Relaxed structures: V3Ni

In V3Ni, one V atom in 24 was replaced by Zr, Pb or Bi. All runs used one cell of 32 atoms, in which the atoms and the lattice relaxed.

Zr substituting for V in V3Ni (Pm-3n), 1 in 24, relaxed in r2SCAN:
{"group": "I-4m2", "cell": {"a": 9.334, "c": 9.346}, "sites": [["Ni", "8i", 0, 0.2448, 0.8766], ["Ni", "8i", 0, 0.2506, 0.3723], ["V", "2a", 0, 0, 0], ["V", "2b", 0, 0, 0.5], ["V", "2c", 0, 0.5, 0.25], ["V", "4e", 0, 0, 0.249], ["V", "4f", 0, 0.5, 0.0147], ["V", "16j", 0.1247, 0.2495, 0.124], ["V", "16j", 0.1263, 0.244, 0.6219], ["Zr", "2d", 0, 0.5, 0.75]]}

Zr substituting for V in V3Ni (Pm-3n), 1 in 24, relaxed in PBEsol:
{"group": "I-4m2", "cell": {"a": 9.278, "c": 9.292}, "sites": [["Ni", "8i", 0, 0.245, 0.8767], ["Ni", "8i", 0, 0.2507, 0.3725], ["V", "2a", 0, 0, 0], ["V", "2b", 0, 0, 0.5], ["V", "2c", 0, 0.5, 0.25], ["V", "4e", 0, 0, 0.2492], ["V", "4f", 0, 0.5, 0.0141], ["V", "16j", 0.1247, 0.2496, 0.1241], ["V", "16j", 0.1262, 0.2442, 0.6221], ["Zr", "2d", 0, 0.5, 0.75]]}

Zr substituting for V in V3Ni (Pm-3n), 1 in 24, relaxed in HSE06:
{"group": "I-4m2", "cell": {"a": 9.287, "c": 9.307}, "sites": [["Ni", "8i", 0, 0.2452, 0.8751], ["Ni", "8i", 0, 0.2515, 0.3703], ["V", "2a", 0, 0, 0], ["V", "2b", 0, 0, 0.5], ["V", "2c", 0, 0.5, 0.25], ["V", "4e", 0, 0, 0.2484], ["V", "4f", 0, 0.5, 0.0156], ["V", "16j", 0.1251, 0.2491, 0.1229], ["V", "16j", 0.126, 0.2432, 0.6209], ["Zr", "2d", 0, 0.5, 0.75]]}

Pb substituting for V in V3Ni (Pm-3n), 1 in 24, relaxed in r2SCAN:
{"group": "I-4m2", "cell": {"a": 9.308, "c": 9.42}, "sites": [["Ni", "8i", 0, 0.2416, 0.8785], ["Ni", "8i", 0, 0.2488, 0.3708], ["Pb", "2d", 0, 0.5, 0.75], ["V", "2a", 0, 0, 0], ["V", "2b", 0, 0, 0.5], ["V", "2c", 0, 0.5, 0.25], ["V", "4e", 0, 0, 0.2502], ["V", "4f", 0, 0.5, 0.0239], ["V", "16j", 0.1259, 0.2458, 0.6221], ["V", "16j", 0.126, 0.2502, 0.1253]]}

Pb substituting for V in V3Ni (Pm-3n), 1 in 24, relaxed in PBEsol:
{"group": "I-4m2", "cell": {"a": 9.255, "c": 9.368}, "sites": [["Ni", "8i", 0, 0.242, 0.8788], ["Ni", "8i", 0, 0.2488, 0.3709], ["Pb", "2d", 0, 0.5, 0.75], ["V", "2a", 0, 0, 0], ["V", "2b", 0, 0, 0.5], ["V", "2c", 0, 0.5, 0.25], ["V", "4e", 0, 0, 0.2502], ["V", "4f", 0, 0.5, 0.0238], ["V", "16j", 0.1259, 0.2457, 0.622], ["V", "16j", 0.126, 0.2501, 0.1254]]}

Pb substituting for V in V3Ni (Pm-3n), 1 in 24, relaxed in HSE06:
{"group": "I-4m2", "cell": {"a": 9.263, "c": 9.375}, "sites": [["Ni", "8i", 0, 0.2428, 0.8771], ["Ni", "8i", 0, 0.25, 0.3691], ["Pb", "2d", 0, 0.5, 0.75], ["V", "2a", 0, 0, 0], ["V", "2b", 0, 0, 0.5], ["V", "2c", 0, 0.5, 0.25], ["V", "4e", 0, 0, 0.25], ["V", "4f", 0, 0.5, 0.0256], ["V", "16j", 0.1257, 0.2448, 0.6218], ["V", "16j", 0.1262, 0.2497, 0.1246]]}

Bi substituting for V in V3Ni (Pm-3n), 1 in 24, relaxed in r2SCAN:
{"group": "I-4m2", "cell": {"a": 9.321, "c": 9.417}, "sites": [["Bi", "2d", 0, 0.5, 0.75], ["Ni", "8i", 0, 0.2405, 0.8785], ["Ni", "8i", 0, 0.2497, 0.3706], ["V", "2a", 0, 0, 0], ["V", "2b", 0, 0, 0.5], ["V", "2c", 0, 0.5, 0.25], ["V", "4e", 0, 0, 0.2506], ["V", "4f", 0, 0.5, 0.0235], ["V", "16j", 0.1255, 0.2501, 0.1251], ["V", "16j", 0.1267, 0.2448, 0.6215]]}

Bi substituting for V in V3Ni (Pm-3n), 1 in 24, relaxed in PBEsol:
{"group": "I-4m2", "cell": {"a": 9.267, "c": 9.365}, "sites": [["Bi", "2d", 0, 0.5, 0.75], ["Ni", "8i", 0, 0.2409, 0.8788], ["Ni", "8i", 0, 0.2496, 0.3708], ["V", "2a", 0, 0, 0], ["V", "2b", 0, 0, 0.5], ["V", "2c", 0, 0.5, 0.25], ["V", "4e", 0, 0, 0.2505], ["V", "4f", 0, 0.5, 0.0234], ["V", "16j", 0.1255, 0.25, 0.1252], ["V", "16j", 0.1266, 0.2447, 0.6214]]}

Bi substituting for V in V3Ni (Pm-3n), 1 in 24, relaxed in HSE06:
{"group": "I-4m2", "cell": {"a": 9.275, "c": 9.371}, "sites": [["Bi", "2d", 0, 0.5, 0.75], ["Ni", "8i", 0, 0.2419, 0.877], ["Ni", "8i", 0, 0.251, 0.3687], ["V", "2a", 0, 0, 0], ["V", "2b", 0, 0, 0.5], ["V", "2c", 0, 0.5, 0.25], ["V", "4e", 0, 0, 0.2512], ["V", "4f", 0, 0.5, 0.0248], ["V", "16j", 0.1257, 0.2494, 0.1244], ["V", "16j", 0.1268, 0.2441, 0.621]]}
